Relaxed structures: BaSc2TiO6

Hydrostatic pressure was applied to BaSc2TiO6. The atoms and the lattice relaxed at each pressure.

BaSc2TiO6 (R32), at 2.5 GPa, relaxed in PBE (Quantum ESPRESSO):
{"group": "R32", "cell": {"a": 5.624, "c": 14.485}, "sites": [["Ba", "3a", 0, 0, 0], ["O", "9d", 0, 0.4491, 0], ["O", "9e", 0, 0.6733, 0.5], ["Sc", "6c", 0, 0, 0.2562], ["Ti", "3b", 0, 0, 0.5]]}

BaSc2TiO6 (R32), at 5 GPa, relaxed in PBE (Quantum ESPRESSO):
{"group": "R32", "cell": {"a": 5.595, "c": 14.322}, "sites": [["Ba", "3a", 0, 0, 0], ["O", "9d", 0, 0.449, 0], ["O", "9e", 0, 0.6718, 0.5], ["Sc", "6c", 0, 0, 0.2552], ["Ti", "3b", 0, 0, 0.5]]}

BaSc2TiO6 (R32), at 10 GPa, relaxed in PBE (Quantum ESPRESSO):
{"group": "R32", "cell": {"a": 5.547, "c": 14.044}, "sites": [["Ba", "3a", 0, 0, 0], ["O", "9d", 0, 0.4488, 0], ["O", "9e", 0, 0.6694, 0.5], ["Sc", "6c", 0, 0, 0.2536], ["Ti", "3b", 0, 0, 0.5]]}
